Relaxed structures: VTa2Si2

In VTa2Si2, a fraction x of the V atoms was replaced by Hf. Every composition used one cell of 10 atoms with 2 of these sites, and the atoms and the lattice relaxed.

VTa2Si2 (P4/mbm), relaxed in mBEEF (VASP):
{"group": "P4/mbm", "cell": {"a": 6.413, "c": 3.526}, "sites": [["Si", "4g", 0.1305, 0.3695, 0], ["Ta", "4h", 0.1721, 0.6721, 0.5], ["V", "2a", 0, 0, 0]]}

HfVTa4Si4 (P4/m), relaxed in PBEsol (VASP):
{"group": "P4/m", "cell": {"a": 6.637, "c": 3.487}, "sites": [["Hf", "1a", 0, 0, 0], ["Si", "4j", 0.1348, 0.3781, 0], ["Ta", "4k", 0.1741, 0.6686, 0.5], ["V", "1c", 0.5, 0.5, 0]]}

HfVTa4Si4 (P4/m), relaxed in mBEEF (VASP):
{"group": "P4/m", "cell": {"a": 6.612, "c": 3.475}, "sites": [["Hf", "1a", 0, 0, 0], ["Si", "4j", 0.1329, 0.3774, 0], ["Ta", "4k", 0.1762, 0.6683, 0.5], ["V", "1c", 0.5, 0.5, 0]]}

HfTa2Si2 (P4/mbm), relaxed in mBEEF (VASP):
{"group": "P4/mbm", "cell": {"a": 6.773, "c": 3.449}, "sites": [["Hf", "2a", 0, 0, 0], ["Si", "4g", 0.1258, 0.3742, 0], ["Ta", "4h", 0.1704, 0.6704, 0.5]]}
